Computed properties of NaGaCr2O8 (C2/m)

The starting structure is a calculated one from the Materials Cloud three-dimensional crystals database, as copied in the data set Massive Atomic Diversity.

The geometry is from HSE06 (VASP, 520 eV cutoff) under symmetry constraints. Single-point runs followed with local-orbital LDA+U (SIESTA; U = 3.5 eV on Cr 3d). Values from r2SCAN (VASP) follow a separate relaxation.

Computing times, on virtual CPUs of a shared Intel Xeon server
Method | k-points | One run
HSE06 (VASP) | 3×3×2 | not given
r2SCAN (VASP) | 6×6×4 | not given
LDA+U (SIESTA) | 6×6×4 | 63 s on 4 CPUs
LAK (VASP) | 6×6×4 | not given
r2SCAN0 (VASP) | 3×3×2 | not given
One run is the wall time to compute the 12-atom cell from scratch, at fixed geometry with those k-points, plus any analysis of its bands, orbitals and charges, which differs between methods. Semilocal runs correct the energies, forces and stresses of HSE06 (VASP) for a coarse k-mesh, and a single run's time leaves them out.

The properties listed below are for a state with no moment on Cr. The HSE06 k-mesh is coarse, which can put its gap about 0.1 eV off.

data_NaGaCr2O8
_symmetry_space_group_name_H-M 'C2/m'
_symmetry_Int_Tables_number 12
_cell_length_a 8.576
_cell_length_b 5.447
_cell_length_c 6.952
_cell_angle_alpha 90
_cell_angle_beta 90.11
_cell_angle_gamma 90
loop_
_atom_site_label
_atom_site_fract_x
_atom_site_fract_y
_atom_site_fract_z
O1 0.2253 0 0.442
O2 0.2801 0 0.0712
O3 0.033 0.2482 0.7019
Na1 0 0 0
Cr1 0.3579 0 0.2768
Ga1 0 0 0.5

Na has 6 O at 2.45 to 2.49 Å; Cr has 4 O at 1.58 to 1.67 Å; Ga has 6 O at 1.97 Å.

At 0 K, the machine-learned potential PET-MAD-S 1.6+D3(BJ) finds no imaginary vibration in a supercell of 48 atoms.

Property | Method and value
Band gap (eV) | HSE06 gives 3.68, r2SCAN gives 2.26, LDA+U gives 2.35
Formation energy (eV/atom) | HSE06 gives −1.626, r2SCAN gives −1.867
Volume per atom (Å³) | HSE06 gives 13.53, r2SCAN gives 13.12
Harmonic-mean electron mass (m_e) | r2SCAN gives 2.423

In HSE06 the gap is indirect; the valence edge is mainly O p.